Relaxed structures: Hf4Nb2TiC7

In Hf4Nb2TiC7, one Nb atom in 4 (site 1 of 2) was replaced by V, Zr or Ta. All runs used one cell of 28 atoms, in which the atoms and the lattice relaxed.

Hf4Nb2TiC7 (Imm2), relaxed in r2SCAN:
{"group": "Imm2", "cell": {"a": 3.22, "b": 4.554, "c": 22.533}, "sites": [["C", "2b", 0, 0.5, 0.0006], ["C", "2b", 0, 0.5, 0.1406], ["C", "2b", 0, 0.5, 0.289], ["C", "2b", 0, 0.5, 0.4284], ["C", "2b", 0, 0.5, 0.5692], ["C", "2b", 0, 0.5, 0.714], ["C", "2b", 0, 0.5, 0.8581], ["Hf", "2a", 0, 0, 0.1418], ["Hf", "2a", 0, 0, 0.2876], ["Hf", "2a", 0, 0, 0.4284], ["Hf", "2a", 0, 0, 0.7154], ["Nb", "2a", 0, 0, 0.5703], ["Nb", "2a", 0, 0, 0.9987], ["Ti", "2a", 0, 0, 0.8578]]}

Hf4Nb2TiC7 (Imm2), relaxed in PBEsol:
{"group": "Imm2", "cell": {"a": 3.197, "b": 4.523, "c": 22.368}, "sites": [["C", "2b", 0, 0.5, 0.0006], ["C", "2b", 0, 0.5, 0.1406], ["C", "2b", 0, 0.5, 0.2892], ["C", "2b", 0, 0.5, 0.4283], ["C", "2b", 0, 0.5, 0.569], ["C", "2b", 0, 0.5, 0.7141], ["C", "2b", 0, 0.5, 0.8582], ["Hf", "2a", 0, 0, 0.1417], ["Hf", "2a", 0, 0, 0.2876], ["Hf", "2a", 0, 0, 0.4285], ["Hf", "2a", 0, 0, 0.7154], ["Nb", "2a", 0, 0, 0.5704], ["Nb", "2a", 0, 0, 0.9986], ["Ti", "2a", 0, 0, 0.8579]]}

Hf4Nb2TiC7 (started in Imm2), relaxed in HSE06:
{"group": "C2", "cell": {"a": 5.562, "b": 22.476, "c": 3.211, "beta": 125.25}, "sites": [["C", "2b", 0, 0.0716, 0.5], ["C", "2b", 0, 0.2105, 0.5], ["C", "2b", 0, 0.3598, 0.5], ["C", "2b", 0, 0.4991, 0.5], ["C", "2b", 0, 0.6417, 0.5], ["C", "2b", 0, 0.7861, 0.5], ["C", "2b", 0, 0.9313, 0.5], ["Hf", "2a", 0, 0.2847, 0], ["Hf", "2a", 0, 0.5714, 0], ["Hf", "2a", 0, 0.7123, 0], ["Hf", "2a", 0, 0.8584, 0], ["Nb", "2a", 0, 0.0013, 0], ["Nb", "2a", 0, 0.4298, 0], ["Ti", "2a", 0, 0.142, 0]]}

Hf4Nb2TiC7 (Imm2), relaxed in HISS:
{"group": "Imm2", "cell": {"a": 3.203, "b": 4.531, "c": 22.425}, "sites": [["C", "2b", 0, 0.5, 0.001], ["C", "2b", 0, 0.5, 0.1401], ["C", "2b", 0, 0.5, 0.2897], ["C", "2b", 0, 0.5, 0.4285], ["C", "2b", 0, 0.5, 0.5686], ["C", "2b", 0, 0.5, 0.7139], ["C", "2b", 0, 0.5, 0.8583], ["Hf", "2a", 0, 0, 0.1417], ["Hf", "2a", 0, 0, 0.2877], ["Hf", "2a", 0, 0, 0.4285], ["Hf", "2a", 0, 0, 0.7153], ["Nb", "2a", 0, 0, 0.5702], ["Nb", "2a", 0, 0, 0.9987], ["Ti", "2a", 0, 0, 0.8579]]}

V substituting for Nb (site 1 of 2) in Hf4Nb2TiC7 (Imm2), 1 in 4, relaxed in r2SCAN:
28
Lattice="3.2046 4.5386 0 3.2047 -4.5387 0 -1.6023 -2.2693 -11.2208" pbc="T T T"
C 1.602 -4.555 -11.204
C 1.602 0.016 -11.204
C -0.025 -2.269 -9.705
C 3.23 -2.27 -9.705
Nb 0 0 -9.662
Nb 3.205 0 -9.662
C 1.602 -4.541 -8.074
Hf 1.602 -2.269 -8.056
C 1.602 0.002 -8.074
Hf 1.602 2.269 -8.062
C 0.002 -2.269 -6.426
C 3.202 -2.27 -6.426
Hf 0 0 -6.39
Hf 3.205 0 -6.394
Hf 1.602 -2.269 -4.76
Hf 1.602 2.269 -4.761
C 1.607 0 -4.729
C 4.802 0 -4.729
C 3.205 -2.271 -3.173
Ti 0 0 -3.157
Ti 3.205 0 -3.183
C 3.205 2.271 -3.173
Hf 1.602 -2.269 -1.585
C 1.571 0 -1.574
C 4.838 0 -1.574
Hf 1.602 2.269 -1.585
V 0 0 -0.029
Nb 3.205 0 -0.035

V substituting for Nb (site 1 of 2) in Hf4Nb2TiC7 (Imm2), 1 in 4, relaxed in PBEsol:
28
Lattice="3.1814 4.5057 0 3.1814 -4.5057 0 -1.5907 -2.2529 -11.1403" pbc="T T T"
C 1.591 -4.527 -11.123
C 1.591 0.022 -11.123
C -0.027 -2.253 -9.641
C 3.209 -2.253 -9.641
Nb 0 0 -9.59
Nb 3.181 0 -9.591
C 1.591 -4.508 -8.017
Hf 1.591 -2.253 -8.003
C 1.591 0.002 -8.017
Hf 1.591 2.253 -8.005
C 0.002 -2.253 -6.379
C 3.179 -2.253 -6.379
Hf 0 0 -6.345
Hf 3.181 0 -6.348
Hf 1.591 -2.253 -4.727
C 1.594 0 -4.69
C 4.768 0 -4.69
Hf 1.591 2.253 -4.728
Ti 3.181 0 -3.155
C 3.181 -2.255 -3.149
Ti 0 0 -3.137
C 3.181 2.255 -3.149
Hf 1.591 -2.253 -1.572
C 1.557 0 -1.563
C 4.805 0 -1.563
Hf 1.591 2.253 -1.573
V 0 0 -0.032
Nb 3.181 0 -0.035

V substituting for Nb (site 1 of 2) in Hf4Nb2TiC7 (Imm2), 1 in 4, relaxed in HSE06:
28
Lattice="3.1939 4.5274 0 3.1944 -4.5278 0 -1.5969 -2.2637 -11.1899" pbc="T T T"
C 1.597 -4.544 -11.166
C 1.597 0.016 -11.166
C -0.029 -2.264 -9.693
C 3.223 -2.264 -9.693
Nb 0 0 -9.638
Nb 3.194 0 -9.638
C 1.597 -4.53 -8.062
C 1.597 0.002 -8.062
Hf 1.597 -2.264 -8.042
Hf 1.597 2.264 -8.043
C 0.003 -2.263 -6.411
C 3.192 -2.265 -6.411
Hf 0 0 -6.374
Hf 3.194 0 -6.379
Hf 1.597 -2.264 -4.746
C 1.603 0 -4.703
C 4.786 0 -4.703
Hf 1.597 2.264 -4.747
C 3.194 -2.265 -3.161
Ti 3.194 0 -3.172
C 3.194 2.264 -3.161
Ti 0 0 -3.144
Hf 1.597 -2.264 -1.576
C 1.562 0 -1.566
C 4.826 0 -1.566
Hf 1.597 2.264 -1.576
V 0 0 -0.025
Nb 3.194 0 -0.036

Zr substituting for Nb (site 1 of 2) in Hf4Nb2TiC7 (Imm2), 1 in 4, relaxed in r2SCAN:
28
Lattice="3.2316 4.5735 0 3.2312 -4.5732 0 -1.6158 -2.2867 -11.3008" pbc="T T T"
C 1.615 -4.541 -11.283
C 1.616 -0.032 -11.283
C 0.025 -2.287 -9.709
C 3.206 -2.286 -9.709
Nb 0 0 -9.697
Nb 3.231 0 -9.696
C 1.616 -4.571 -8.114
Hf 1.616 -2.287 -8.075
C 1.615 -0.002 -8.114
Hf 1.616 2.287 -8.081
C -0.003 -2.287 -6.46
C 3.234 -2.286 -6.46
Hf 0 0 -6.431
Hf 3.231 0 -6.429
Hf 1.616 -2.287 -4.801
C 1.613 0 -4.775
C 4.85 0 -4.775
Hf 1.616 2.287 -4.802
C 3.231 -2.289 -3.216
Ti 0 0 -3.235
Ti 3.231 0 -3.225
C 3.232 2.289 -3.216
Hf 1.616 -2.287 -1.631
C 1.653 0 -1.648
C 4.809 0 -1.648
Hf 1.616 2.287 -1.631
Zr 0 0 -0.03
Nb 3.231 0 -0.038

Zr substituting for Nb (site 1 of 2) in Hf4Nb2TiC7 (Imm2), 1 in 4, relaxed in PBEsol:
28
Lattice="3.2085 4.5395 0 3.2081 -4.5392 0 -1.6042 -2.2697 -11.2173" pbc="T T T"
C 1.604 -4.508 -11.198
C 1.604 -0.031 -11.198
C 0.025 -2.27 -9.641
C 3.183 -2.269 -9.641
Nb 0 0 -9.626
Nb 3.208 0 -9.625
C 1.604 -4.537 -8.055
C 1.604 -0.002 -8.055
Hf 1.604 -2.27 -8.018
Hf 1.604 2.27 -8.026
C -0.002 -2.27 -6.411
C 3.211 -2.27 -6.411
Hf 0 0 -6.384
Hf 3.208 0 -6.383
Hf 1.604 -2.27 -4.766
Hf 1.604 2.27 -4.767
C 1.602 0 -4.736
C 4.815 0 -4.736
C 3.208 -2.271 -3.191
Ti 0 0 -3.206
Ti 3.208 0 -3.202
C 3.208 2.271 -3.191
Hf 1.604 -2.27 -1.616
C 1.64 0 -1.639
C 4.777 0 -1.639
Hf 1.604 2.27 -1.616
Zr 0 0 -0.03
Nb 3.208 0 -0.037

Zr substituting for Nb (site 1 of 2) in Hf4Nb2TiC7 (Imm2), 1 in 4, relaxed in HSE06:
28
Lattice="3.2217 4.5639 0 3.2213 -4.5636 0 -1.6108 -2.282 -11.2729" pbc="T T T"
C 1.61 -4.53 -11.247
C 1.611 -0.034 -11.247
C 0.026 -2.282 -9.696
C 3.195 -2.282 -9.696
Nb 0 0 -9.675
Nb 3.221 0 -9.674
C 1.611 -4.562 -8.104
Hf 1.611 -2.282 -8.059
C 1.61 -0.002 -8.104
Hf 1.611 2.282 -8.065
C -0.003 -2.282 -6.446
C 3.224 -2.282 -6.446
Hf 0 0 -6.418
Hf 3.221 0 -6.415
Hf 1.611 -2.282 -4.788
Hf 1.611 2.282 -4.789
C 1.607 0 -4.75
C 4.836 0 -4.75
C 3.221 -2.285 -3.205
Ti 0 0 -3.227
Ti 3.221 0 -3.215
C 3.222 2.285 -3.205
Hf 1.611 -2.282 -1.623
C 1.651 0 -1.642
C 4.792 0 -1.642
Hf 1.611 2.282 -1.623
Zr 0 0 -0.031
Nb 3.221 0 -0.039

Ta substituting for Nb (site 1 of 2) in Hf4Nb2TiC7 (Imm2), 1 in 4, relaxed in r2SCAN:
28
Lattice="3.2185 4.5523 0 3.2191 -4.5526 0 -1.6093 -2.2761 -11.2638" pbc="T T T"
C 1.61 -4.568 -11.252
C 1.609 0.016 -11.252
C -0.008 -2.276 -9.714
C 3.227 -2.276 -9.714
Nb 0 0 -9.677
Nb 3.219 0 -9.677
C 1.61 -4.551 -8.095
Hf 1.61 -2.276 -8.071
C 1.609 -0.002 -8.095
Hf 1.609 2.276 -8.067
C 0 -2.276 -6.444
C 3.219 -2.276 -6.444
Hf 0 0 -6.414
Hf 3.219 0 -6.414
Hf 1.61 -2.276 -4.785
C 1.61 0 -4.75
C 4.828 0 -4.75
Hf 1.609 2.276 -4.785
C 3.219 -2.274 -3.196
Ti 0 0 -3.207
Ti 3.219 0 -3.206
C 3.219 2.274 -3.196
Hf 1.61 -2.276 -1.614
C 1.601 0 -1.6
C 4.837 0 -1.6
Hf 1.609 2.276 -1.614
Ta 0 0 -0.031
Nb 3.219 0 -0.03

Ta substituting for Nb (site 1 of 2) in Hf4Nb2TiC7 (Imm2), 1 in 4, relaxed in PBEsol:
28
Lattice="3.1958 4.5211 0 3.1963 -4.5214 0 -1.5979 -2.2605 -11.1828" pbc="T T T"
C 1.598 -4.534 -11.17
C 1.598 0.012 -11.17
C -0.006 -2.261 -9.645
C 3.202 -2.261 -9.645
Nb 0 0 -9.607
Nb 3.196 0 -9.607
C 1.598 -4.52 -8.038
Hf 1.598 -2.261 -8.015
C 1.598 -0.002 -8.038
Hf 1.598 2.261 -8.012
C 0 -2.261 -6.396
C 3.196 -2.261 -6.396
Hf 0 0 -6.367
Hf 3.196 0 -6.367
Hf 1.598 -2.261 -4.752
Hf 1.598 2.261 -4.752
C 1.598 0 -4.712
C 4.794 0 -4.712
C 3.196 -2.259 -3.173
Ti 0 0 -3.182
Ti 3.196 0 -3.18
C 3.196 2.258 -3.173
Hf 1.598 -2.261 -1.6
C 1.592 0 -1.595
C 4.8 0 -1.595
Hf 1.598 2.261 -1.6
Ta 0 0 -0.032
Nb 3.196 0 -0.03

Ta substituting for Nb (site 1 of 2) in Hf4Nb2TiC7 (Imm2), 1 in 4, relaxed in HSE06:
28
Lattice="3.2099 4.5412 0 3.2106 -4.5417 0 -1.605 -2.2706 -11.2377" pbc="T T T"
C 1.605 -4.553 -11.218
C 1.605 0.012 -11.218
C -0.005 -2.271 -9.699
C 3.216 -2.271 -9.699
Nb 0 0 -9.657
Nb 3.21 0 -9.657
C 1.606 -4.54 -8.086
Hf 1.605 -2.271 -8.056
C 1.605 -0.002 -8.086
Hf 1.605 2.271 -8.053
C 0 -2.271 -6.431
C 3.21 -2.271 -6.431
Hf 0 0 -6.401
Hf 3.21 0 -6.401
Hf 1.605 -2.271 -4.773
Hf 1.605 2.271 -4.773
C 1.605 0 -4.727
C 4.816 0 -4.727
C 3.21 -2.269 -3.186
Ti 0 0 -3.198
Ti 3.21 0 -3.196
C 3.21 2.269 -3.186
Hf 1.605 -2.271 -1.606
C 1.6 0 -1.599
C 4.821 0 -1.599
Hf 1.605 2.271 -1.606
Ta 0 0 -0.03
Nb 3.21 0 -0.028

Ta substituting for Nb (site 1 of 2) in Hf4Nb2TiC7 (Imm2), 1 in 4, relaxed in HISS:
28
Lattice="3.2024 4.5298 0 3.2026 -4.5299 0 -1.6012 -2.2649 -11.2122" pbc="T T T"
C 1.601 -4.541 -11.191
C 1.601 0.011 -11.191
C -0.005 -2.265 -9.679
C 3.208 -2.265 -9.679
Nb 0 0 -9.635
Nb 3.203 0 -9.635
C 1.601 -4.528 -8.069
C 1.601 -0.001 -8.069
Hf 1.601 -2.265 -8.036
Hf 1.601 2.265 -8.033
C 0 -2.265 -6.417
C 3.202 -2.265 -6.417
Hf 0 0 -6.386
Hf 3.203 0 -6.386
Hf 1.601 -2.265 -4.762
Hf 1.601 2.265 -4.762
C 1.601 0 -4.713
C 4.804 0 -4.713
C 3.203 -2.263 -3.179
Ti 0 0 -3.192
Ti 3.203 0 -3.19
C 3.202 2.263 -3.179
Hf 1.601 -2.265 -1.604
C 1.596 0 -1.594
C 4.809 0 -1.594
Hf 1.601 2.265 -1.604
Ta 0 0 -0.03
Nb 3.203 0 -0.028
